H2InCrO4 (Pm)

The starting structure is that of HCrO2 (Pmn2_1), with half of the Cr replaced by In in one ordered arrangement.

How was it computed?
VASP relaxed the cell in PBE, with PBE PAW potentials (H, O, Cr_pv, In_d), a 520 eV cutoff, Gaussian smearing of 0.1 eV. That geometry also served for r2SCAN (VASP). A copy was also relaxed with the machine-learned potential MACE-MPA-0.

Computing times, on virtual CPUs of a shared server
Method | k-points | One run
PBE (VASP) | 8×11×7 | 3.3 min on 2 CPUs
r2SCAN (VASP) | 8×11×7 | 3.2 min on 6 CPUs
MACE-MPA-0 | n/a | under 1 s on 1 CPU
One run is the wall time to compute the 8-atom cell from scratch, at fixed geometry with those k-points, plus any analysis of its bands, orbitals and charges, which differs between methods.

Bulk H2InCrO4 was computed with parallel spins. At its relaxed geometry under PBE, the lower of two antiparallel starts ends within 15 meV per magnetic atom, so the true order is left open.

Where are the atoms?
The crystal is monoclinic (Pm). Its primitive cell in JSON:
{"lattice_angstrom": [[4.4995, 0.0, -0.0177], [0.0, 3.1642, 0.0], [-0.0199, 0.0, 5.1489]], "species": ["H", "H", "O", "O", "O", "O", "Cr", "In"], "fractional": [[0.1956, 0.5, 0.9675], [0.7926, 0.0, 0.4664], [0.537, 0.0, 0.6429], [0.4981, 0.5, 0.1086], [0.0003, 0.5, 0.8586], [0.9693, 0.0, 0.3331], [0.735, 0.0, 0.9857], [0.272, 0.5, 0.4832]]}

What does the calculation predict?
Property | Method and value
Band gap (eV) | PBE gives 1.37, r2SCAN gives 2.20
Formation energy (eV/atom) | PBE gives −1.480
Spin moment per atom (μB) | PBE gives 0.38, r2SCAN gives 0.38
Volume per atom (Å³) | PBE gives 9.16, MACE-MPA-0 gives 9.25
Bulk modulus (GPa) | MACE-MPA-0 gives 135

In PBE the valence edge is mainly Cr d and O p.

What is known of its stability?
At 0 K, MACE-MPA-0 finds no imaginary vibration in a supercell of 64 atoms.